Crystal record: Gd4Pd4Ga2Si (C2/c)

The starting structure is that of Ca4Pd4Si3 (C2/c), with Ca replaced by Gd, and the Si on one of its sites replaced by Ga.

VASP relaxed the atoms and the lattice in PBE+U, with PBE PAW potentials (Si, Ga_d, Pd, Gd), a 520 eV cutoff, Gaussian smearing of 0.1 eV, U = 6 eV on Gd f and 5×4×5 k-points along the computed cell's own vectors. The spins are collinear and spin–orbit coupling is left out, so no moment has an orbital part. An atom's moment is the part within a sphere round it, so the atoms' moments needn't add up to the cell's. In a test, a search of spin orders like the one below ended with antiparallel spins for three in four known antiferromagnets, and with parallel ones for seven in eight ferromagnets.

Computing times, on virtual CPUs of a shared server
Method | k-points | Work | Runs | Total CPU time
PBE+U (VASP) | 5×4×5 | 1 cell of 22 atoms, relaxed | 4 | 90 h
A total includes any relaxation, mostly from another method's geometry, and further runs for band edges, spin states, other properties or references, whose cells and meshes can differ.

The PBE+U formation energy is against the pure elements, each relaxed by the same method, and has no fitted corrections. In a test on known compounds, such values lay typically 0.05 eV per atom from measured enthalpies, and over 0.18 in one case of ten. It doesn't show whether the crystal is stable against other compounds.

The crystal is monoclinic, C2/c (No. 15), with a = 21.536 Å, b = 5.627 Å, c = 7.920 Å, β = 108.6°. These and the sites are of the conventional cell, and the computed one has 22 atoms.

Element | Site | Position | Spin moment in PBE+U (μB)
Si | 4e | 0, 0.6627, 1/4 | −0.04
Ga | 8f | 0.1689, 0.1198, 0.5470 | −0.01
Pd | 8f | 0.0625, 0.6224, 0.0132 | −0.02
Pd | 8f | 0.2225, 0.1562, 0.3008 | −0.02
Gd | 8f | 0.0653, 0.1371, 0.1653 | 6.98
Gd | 8f | 0.3301, 0.1168, 0.1043 | 6.94

Net spin moment of the 22-atom cell: PBE+U gives 58.48 μB
Formation energy: PBE+U gives −0.823 eV/atom
Volume: PBE+U gives 20.67 Å³ per atom

In PBE+U the state given has parallel spins, and no gap or one of under 0.1 eV. Its spins started with sizes of 7 μB on Gd. The crystal was first relaxed from a start with parallel spins, and two other patterns of signs were then tried at that geometry. The first state is the one given. The nearest other had antiparallel spins that don't cancel, with a net moment of 43.92 μB for this cell, and lay 1 meV per atom of Gd above it. So small a difference leaves the true order open. The relaxation kept the symmetry of the atoms and their starting spins. Any distortions of under 0.02 Å were then averaged out.